Computed properties of HgTlTe (Pnma)

This crystal was built from AgTlTe (Pnma) by replacing Ag by Hg.

Method
The DFT code relaxed the cell in PBEsol, with the DFT code's soft PAW datasets, plane waves to 420 eV, Gaussian smearing of 0.1 eV. A copy was also relaxed with the machine-learned potential PET-MAD-S 1.6.

Computing times, on virtual CPUs of a shared Intel Xeon (Granite Rapids) server
Method | k-points | One run
PBEsol | 4×6×4 | 4.1 min on 1 CPU
HSE06 | 2×4×2 | 4.4 min on 4 CPUs
PET-MAD-S 1.6 | n/a | under 1 s on 1 CPU
One run is the wall time to compute the 12-atom cell from scratch, at fixed geometry with those k-points, plus any analysis of its bands, orbitals and charges, which differs between methods.

The cell's proportions changed by 43% as it relaxed. A machine-learned potential finds that this structure, once disturbed, distorts and gains at least 57 meV per atom.

Structure
The crystal is orthorhombic (Pnma). Its primitive cell in fractional coordinates:
a, b, c = 7.445, 4.8, 9.713 Å; α, β, γ = 90°, 90°, 90°
Hg 0.1861 0.25 0.6
Hg 0.8139 0.75 0.4
Hg 0.3139 0.75 0.1
Hg 0.6861 0.25 0.9
Te 0.2483 0.75 0.4182
Te 0.7483 0.75 0.0818
Te 0.7517 0.25 0.5818
Te 0.2517 0.25 0.9182
Tl 0.0165 0.25 0.2196
Tl 0.4835 0.75 0.7196
Tl 0.5165 0.25 0.2804
Tl 0.9835 0.75 0.7804

Stability
At 0 K, PBEsol finds it unstable, with imaginary vibration at the zone centre (down to 58i cm⁻¹).

Properties
Property | Method and value
Formation energy (eV/atom) | PBEsol gives −0.118, PET-MAD-S 1.6 gives −0.168
Volume per atom (Å³) | PBEsol gives 28.93, PET-MAD-S 1.6 gives 31.22
Highest TO phonon at Γ (cm⁻¹) | PBEsol gives 96, PET-MAD-S 1.6 gives 92

It has no band gap in PBEsol.